Relaxed structures: Nb2Co2GaBi

In Nb2Co2GaBi, every Co atom was replaced by Rh or Ir. Each began in the structure of Nb2Co2GaBi, and the atoms and the lattice relaxed within its symmetry.

Nb2Co2GaBi (I-42d), relaxed in LDA (VASP):
{"group": "I-42d", "cell": {"a": 5.827, "c": 11.595}, "sites": [["Bi", "4b", 0, 0, 0.5], ["Co", "8d", 0.2377, 0.75, 0.125], ["Ga", "4a", 0, 0, 0], ["Nb", "8c", 0, 0, 0.241]]}

Nb2Co2GaBi (I-42d), relaxed in vdW-DF2 (VASP):
{"group": "I-42d", "cell": {"a": 6.078, "c": 12.092}, "sites": [["Bi", "4b", 0, 0, 0.5], ["Co", "8d", 0.2336, 0.75, 0.125], ["Ga", "4a", 0, 0, 0], ["Nb", "8c", 0, 0, 0.2394]]}

Nb2Co2GaBi (I-42d), relaxed in r2SCAN+rVV10 (our DFT code):
{"group": "I-42d", "cell": {"a": 5.87, "c": 11.688}, "sites": [["Bi", "4b", 0, 0, 0.5], ["Co", "8d", 0.2379, 0.75, 0.125], ["Ga", "4a", 0, 0, 0], ["Nb", "8c", 0, 0, 0.2406]]}

Nb2Co2GaBi (I-42d), relaxed in HSE12s (our DFT code):
{"group": "I-42d", "cell": {"a": 5.833, "c": 11.63}, "sites": [["Bi", "4b", 0, 0, 0.5], ["Co", "8d", 0.2388, 0.75, 0.125], ["Ga", "4a", 0, 0, 0], ["Nb", "8c", 0, 0, 0.2404]]}

Nb2Rh2GaBi (I-42d), relaxed in PBEsol (our DFT code):
{"group": "I-42d", "cell": {"a": 6.098, "c": 12.139}, "sites": [["Bi", "4b", 0, 0, 0.5], ["Ga", "4a", 0, 0, 0], ["Nb", "8c", 0, 0, 0.2431], ["Rh", "8d", 0.2364, 0.75, 0.125]]}

Nb2Rh2GaBi (I-42d), relaxed in r2SCAN (our DFT code):
{"group": "I-42d", "cell": {"a": 6.135, "c": 12.217}, "sites": [["Bi", "4b", 0, 0, 0.5], ["Ga", "4a", 0, 0, 0], ["Nb", "8c", 0, 0, 0.2425], ["Rh", "8d", 0.2362, 0.75, 0.125]]}

Nb2Rh2GaBi (I-42d), relaxed in vdW-DF2 (VASP):
{"group": "I-42d", "cell": {"a": 6.337, "c": 12.601}, "sites": [["Bi", "4b", 0, 0, 0.5], ["Ga", "4a", 0, 0, 0], ["Nb", "8c", 0, 0, 0.2417], ["Rh", "8d", 0.232, 0.75, 0.125]]}

Nb2Rh2GaBi (I-42d), relaxed in r2SCAN+rVV10 (our DFT code):
{"group": "I-42d", "cell": {"a": 6.117, "c": 12.179}, "sites": [["Bi", "4b", 0, 0, 0.5], ["Ga", "4a", 0, 0, 0], ["Nb", "8c", 0, 0, 0.2427], ["Rh", "8d", 0.2364, 0.75, 0.125]]}

Nb2Rh2GaBi (I-42d), relaxed in HSE12s (our DFT code):
{"group": "I-42d", "cell": {"a": 6.089, "c": 12.141}, "sites": [["Bi", "4b", 0, 0, 0.5], ["Ga", "4a", 0, 0, 0], ["Nb", "8c", 0, 0, 0.2426], ["Rh", "8d", 0.2376, 0.75, 0.125]]}

Nb2Ir2GaBi (I-42d), relaxed in PBEsol (our DFT code):
{"group": "I-42d", "cell": {"a": 6.141, "c": 12.24}, "sites": [["Bi", "4b", 0, 0, 0.5], ["Ga", "4a", 0, 0, 0], ["Ir", "8d", 0.235, 0.75, 0.125], ["Nb", "8c", 0, 0, 0.2437]]}

Nb2Ir2GaBi (I-42d), relaxed in r2SCAN (our DFT code):
{"group": "I-42d", "cell": {"a": 6.174, "c": 12.309}, "sites": [["Bi", "4b", 0, 0, 0.5], ["Ga", "4a", 0, 0, 0], ["Ir", "8d", 0.2352, 0.75, 0.125], ["Nb", "8c", 0, 0, 0.2432]]}

Nb2Ir2GaBi (I-42d), relaxed in LDA (VASP):
{"group": "I-42d", "cell": {"a": 6.126, "c": 12.204}, "sites": [["Bi", "4b", 0, 0, 0.5], ["Ga", "4a", 0, 0, 0], ["Ir", "8d", 0.2348, 0.75, 0.125], ["Nb", "8c", 0, 0, 0.244]]}

Nb2Ir2GaBi (I-42d), relaxed in vdW-DF2 (VASP):
{"group": "I-42d", "cell": {"a": 6.375, "c": 12.696}, "sites": [["Bi", "4b", 0, 0, 0.5], ["Ga", "4a", 0, 0, 0], ["Ir", "8d", 0.2302, 0.75, 0.125], ["Nb", "8c", 0, 0, 0.2422]]}

Nb2Ir2GaBi (I-42d), relaxed in r2SCAN+rVV10 (our DFT code):
{"group": "I-42d", "cell": {"a": 6.157, "c": 12.273}, "sites": [["Bi", "4b", 0, 0, 0.5], ["Ga", "4a", 0, 0, 0], ["Ir", "8d", 0.2354, 0.75, 0.125], ["Nb", "8c", 0, 0, 0.2434]]}

Nb2Ir2GaBi (I-42d), relaxed in HSE12s (our DFT code):
{"group": "I-42d", "cell": {"a": 6.133, "c": 12.239}, "sites": [["Bi", "4b", 0, 0, 0.5], ["Ga", "4a", 0, 0, 0], ["Ir", "8d", 0.2372, 0.75, 0.125], ["Nb", "8c", 0, 0, 0.2432]]}

Nb2Ir2GaBi (I-42d), held on the lattice of Nb2Co2GaBi, relaxed in HSE06 (our DFT code):
{"group": "I-42d", "cell": {"a": 5.851, "c": 11.663}, "sites": [["Bi", "4b", 0, 0, 0.5], ["Ga", "4a", 0, 0, 0], ["Ir", "8d", 0.2369, 0.75, 0.125], ["Nb", "8c", 0, 0, 0.2459]]}

Nb2Ir2GaBi (I-42d), held on the lattice of Nb2Co2GaBi, relaxed in PBEsol (our DFT code):
{"group": "I-42d", "cell": {"a": 5.855, "c": 11.656}, "sites": [["Bi", "4b", 0, 0, 0.5], ["Ga", "4a", 0, 0, 0], ["Ir", "8d", 0.2352, 0.75, 0.125], ["Nb", "8c", 0, 0, 0.2465]]}

Nb2Ir2GaBi (I-42d), held on the lattice of Nb2Co2GaBi, relaxed in r2SCAN (our DFT code):
{"group": "I-42d", "cell": {"a": 5.888, "c": 11.726}, "sites": [["Bi", "4b", 0, 0, 0.5], ["Ga", "4a", 0, 0, 0], ["Ir", "8d", 0.2357, 0.75, 0.125], ["Nb", "8c", 0, 0, 0.246]]}

Nb2Ir2GaBi (I-42d), held on the lattice of Nb2Co2GaBi, relaxed in vdW-DF2 (VASP):
{"group": "I-42d", "cell": {"a": 6.076, "c": 12.09}, "sites": [["Bi", "4b", 0, 0, 0.5], ["Ga", "4a", 0, 0, 0], ["Ir", "8d", 0.2333, 0.75, 0.125], ["Nb", "8c", 0, 0, 0.2454]]}

Nb2Ir2GaBi (I-42d), held on the lattice of Nb2Co2GaBi, relaxed in r2SCAN+rVV10 (our DFT code):
{"group": "I-42d", "cell": {"a": 5.87, "c": 11.688}, "sites": [["Bi", "4b", 0, 0, 0.5], ["Ga", "4a", 0, 0, 0], ["Ir", "8d", 0.2357, 0.75, 0.125], ["Nb", "8c", 0, 0, 0.2461]]}

Nb2Ir2GaBi (I-42d), held on the lattice of Nb2Co2GaBi, relaxed in HSE12s (our DFT code):
{"group": "I-42d", "cell": {"a": 5.833, "c": 11.63}, "sites": [["Bi", "4b", 0, 0, 0.5], ["Ga", "4a", 0, 0, 0], ["Ir", "8d", 0.2371, 0.75, 0.125], ["Nb", "8c", 0, 0, 0.2459]]}
